Computed properties of Th2SbPTe2 (P-4m2)

Th2SbPTe2 was modelled from ThAsTe (P4/nmm) by replacing 50% of the As by P in an ordered pattern, then replacing As by Sb.

Method
Structure relaxed by r2SCAN in our DFT code. Also run on that structure: PBEsol+SOC (our DFT code). Relaxed separately: PBEsol (VASP) and the machine-learned potential SevenNet-0.

Computing times, on virtual CPUs of a shared Intel Xeon (Granite Rapids) server
Method | k-points | One run
r2SCAN (our DFT code) | 9×9×4 | 2.2 min on 1 CPU
r2SCAN (VASP) | 9×9×4 | not given
PBEsol (VASP) | 9×9×4 | not given
PBEsol+SOC (our DFT code) | 9×9×4 | 5.2 min on 1 CPU
LAK (VASP) | 9×9×4 | not given
SevenNet-0 | n/a | under 1 s on 1 CPU
One run is the wall time to compute the 6-atom cell from scratch, at fixed geometry with those k-points, plus any analysis of its bands, orbitals and charges, which differs between methods.

The formation energy's elemental references include orthorhombic P. The density of states is a broadened average over interpolated bands, and can be 20% or more from the value at the Fermi level itself.

Structure
The crystal is tetragonal (P-4m2). Its primitive cell in fractional coordinates:
a, b, c = 4.341, 4.341, 9.053 Å; α, β, γ = 90°, 90°, 90°
P 0 0 0
Sb 0.5 0.5 0
Te 0.5 0 0.3712
Te 0 0.5 0.6288
Th 0.5 0 0.7515
Th 0 0.5 0.2485

Properties
Property | r2SCAN | PBEsol | PBEsol+SOC | SevenNet-0
Formation energy (eV/atom) | −1.242 | −1.090 | n/a | −1.100
Volume per atom (Å³) | 28.44 | 27.14 | n/a | 28.03
Density of states at E_F (states/eV per atom) | 0.30 | 0.41 | 0.37 | n/a

It has no band gap in r2SCAN, and the states at the Fermi level are mainly Th d and Th f.

Stability
At 0 K, SevenNet-0 finds it unstable, with imaginary vibration at the zone centre (down to 96i cm⁻¹).